Relaxed structures: FePt2Ni

Hydrostatic pressure was applied to FePt2Ni. The atoms and the lattice relaxed at each pressure.

FePt2Ni (P4/mmm), at 1.5 GPa, spin-polarized, relaxed in PBE (VASP):
{"group": "P4/mmm", "cell": {"a": 3.856, "c": 3.673}, "sites": [["Fe", "1a", 0, 0, 0], ["Ni", "1c", 0.5, 0.5, 0], ["Pt", "2e", 0, 0.5, 0.5]]}

FePt2Ni (P4/mmm), at 3 GPa, spin-polarized, relaxed in PBE (VASP):
{"group": "P4/mmm", "cell": {"a": 3.848, "c": 3.663}, "sites": [["Fe", "1a", 0, 0, 0], ["Ni", "1c", 0.5, 0.5, 0], ["Pt", "2e", 0, 0.5, 0.5]]}

FePt2Ni (P4/mmm), at 4.5 GPa, spin-polarized, relaxed in PBE (VASP):
{"group": "P4/mmm", "cell": {"a": 3.84, "c": 3.654}, "sites": [["Fe", "1a", 0, 0, 0], ["Ni", "1c", 0.5, 0.5, 0], ["Pt", "2e", 0, 0.5, 0.5]]}
